Relaxed structures: La2NBi

In La2NBi, every La atom was replaced by In, Gd or Lu. Each began in the structure of La2NBi, and the atoms and the lattice relaxed within its symmetry.

La2NBi (P4/nmm), relaxed in PBEsol (our DFT code):
{"group": "P4/nmm", "origin": 2, "cell": {"a": 4.771, "c": 9.416}, "sites": [["Bi", "2c", 0.25, 0.25, 0.2992], ["La", "2a", 0.25, 0.75, 0], ["La", "2c", 0.25, 0.25, 0.6728], ["N", "2c", 0.25, 0.25, 0.9113]]}

La2NBi (P4/nmm), relaxed in rev-vdW-DF2 (CP2K):
{"group": "P4/nmm", "origin": 2, "cell": {"a": 4.845, "c": 9.571}, "sites": [["Bi", "2c", 0.25, 0.25, 0.3028], ["La", "2a", 0.25, 0.75, 0], ["La", "2c", 0.25, 0.25, 0.6738], ["N", "2c", 0.25, 0.25, 0.9139]]}

In2NBi (P4/nmm), unstable to distortion according to a learned potential, relaxed in r2SCAN (VASP):
{"group": "P4/nmm", "origin": 2, "cell": {"a": 4.439, "c": 8.912}, "sites": [["Bi", "2c", 0.25, 0.25, 0.3378], ["In", "2a", 0.25, 0.75, 0], ["In", "2c", 0.25, 0.25, 0.6789], ["N", "2c", 0.25, 0.25, 0.9362]]}

Gd2NBi (P4/nmm), spin-polarized, relaxed in r2SCAN (VASP):
{"group": "P4/nmm", "origin": 2, "cell": {"a": 4.599, "c": 9.137}, "sites": [["Bi", "2c", 0.25, 0.25, 0.3097], ["Gd", "2a", 0.25, 0.75, 0], ["Gd", "2c", 0.25, 0.25, 0.6782], ["N", "2c", 0.25, 0.25, 0.92]]}

Lu2NBi (P4/nmm), relaxed in rev-vdW-DF2 (CP2K):
{"group": "P4/nmm", "origin": 2, "cell": {"a": 4.438, "c": 8.841}, "sites": [["Bi", "2c", 0.25, 0.25, 0.3182], ["Lu", "2a", 0.25, 0.75, 0], ["Lu", "2c", 0.25, 0.25, 0.6832], ["N", "2c", 0.25, 0.25, 0.9276]]}

In2NBi (P4/nmm), held on the lattice of La2NBi, relaxed in PBEsol (our DFT code):
{"group": "P4/nmm", "origin": 2, "cell": {"a": 4.771, "c": 9.416}, "sites": [["Bi", "2c", 0.25, 0.25, 0.3592], ["In", "2a", 0.25, 0.75, 0], ["In", "2c", 0.25, 0.25, 0.6963], ["N", "2c", 0.25, 0.25, 0.938]]}

In2NBi (P4/nmm), held on the lattice of La2NBi, relaxed in r2SCAN (VASP):
{"group": "P4/nmm", "origin": 2, "cell": {"a": 4.828, "c": 9.55}, "sites": [["Bi", "2c", 0.25, 0.25, 0.359], ["In", "2a", 0.25, 0.75, 0], ["In", "2c", 0.25, 0.25, 0.6953], ["N", "2c", 0.25, 0.25, 0.936]]}
